Relaxed structures: SnSi3Ge4

The Si and Sn atoms of SnSi3Ge4 were arranged in different patterns on the sites that they share. All patterns used one cell of 16 atoms with 8 of these sites, and the atoms and the lattice relaxed.

SnSi3Ge4 (Cm), Cm order with 33% unlike pairs, relaxed in PBE (GPAW):
{"group": "Cm", "cell": {"a": 26.669, "b": 4.066, "c": 7.059, "beta": 95.08}, "sites": [["Ge", "2a", 0.0322, 0.5, 0.8627], ["Ge", "2a", 0.0392, 0, 0.3283], ["Ge", "2a", 0.1531, 0, 0.7214], ["Ge", "2a", 0.159, 0.5, 0.2149], ["Ge", "2a", 0.2725, 0.5, 0.5931], ["Ge", "2a", 0.2811, 0, 0.0895], ["Ge", "2a", 0.4038, 0, 0.4485], ["Ge", "2a", 0.4091, 0.5, 0.9885], ["Si", "2a", 0.0017, 0, 0.0067], ["Si", "2a", 0.124, 0.5, 0.879], ["Si", "2a", 0.13, 0, 0.3723], ["Si", "2a", 0.245, 0, 0.7521], ["Si", "2a", 0.2507, 0.5, 0.2456], ["Si", "2a", 0.3741, 0, 0.1196], ["Sn", "2a", 0.0026, 0.5, 0.4977], ["Sn", "2a", 0.3719, 0.5, 0.6301]]}

SnSi3Ge4 (Cm), Cm order with 42% unlike pairs, relaxed in PBE (GPAW):
{"group": "Cm", "cell": {"a": 26.682, "b": 4.065, "c": 7.056, "beta": 95.16}, "sites": [["Ge", "2a", 0.0331, 0.5, 0.8722], ["Ge", "2a", 0.0377, 0, 0.3287], ["Ge", "2a", 0.1496, 0, 0.7224], ["Ge", "2a", 0.1614, 0.5, 0.2263], ["Ge", "2a", 0.285, 0, 0.1143], ["Ge", "2a", 0.2858, 0.5, 0.5865], ["Ge", "2a", 0.4047, 0, 0.474], ["Ge", "2a", 0.4071, 0.5, 0.9766], ["Si", "2a", 0.0001, 0, 0.0066], ["Si", "2a", 0.1246, 0.5, 0.8894], ["Si", "2a", 0.1287, 0, 0.374], ["Si", "2a", 0.2541, 0.5, 0.257], ["Si", "2a", 0.3767, 0, 0.1325], ["Si", "2a", 0.3768, 0.5, 0.6316], ["Sn", "2a", 0.004, 0.5, 0.5072], ["Sn", "2a", 0.2492, 0, 0.7559]]}

SnSi3Ge4 (Cm), Cm order with 38% unlike pairs, relaxed in PBE (GPAW):
{"group": "Cm", "cell": {"a": 26.692, "b": 4.065, "c": 7.056, "beta": 95.24}, "sites": [["Ge", "2a", 0.0938, 0, 0.0193], ["Ge", "2a", 0.0991, 0.5, 0.5294], ["Ge", "2a", 0.216, 0, 0.3962], ["Ge", "2a", 0.2183, 0.5, 0.9033], ["Ge", "2a", 0.3365, 0, 0.758], ["Ge", "2a", 0.3386, 0.5, 0.2927], ["Ge", "2a", 0.4614, 0.5, 0.6656], ["Ge", "2a", 0.4723, 0, 0.1333], ["Si", "2a", 0.0011, 0, 0.9875], ["Si", "2a", 0.1245, 0, 0.3639], ["Si", "2a", 0.1265, 0.5, 0.8716], ["Si", "2a", 0.2453, 0, 0.7393], ["Si", "2a", 0.2474, 0.5, 0.2471], ["Si", "2a", 0.3694, 0.5, 0.6233], ["Sn", "2a", 0.373, 0, 0.1155], ["Sn", "2a", 0.4995, 0, 0.4988]]}

SnSi3Ge4 (Cm), relaxed in PBE (GPAW):
{"group": "Cm", "cell": {"a": 7.047, "b": 4.071, "c": 13.539, "beta": 100.02}, "sites": [["Ge", "2a", 0.0622, 0, 0.1683], ["Ge", "2a", 0.069, 0.5, 0.6887], ["Ge", "2a", 0.3158, 0, 0.9293], ["Ge", "2a", 0.3221, 0.5, 0.4483], ["Si", "2a", 0.0017, 0, 0.9873], ["Si", "2a", 0.0079, 0.5, 0.506], ["Si", "2a", 0.2549, 0, 0.7466], ["Sn", "2a", 0.2553, 0.5, 0.2477]]}
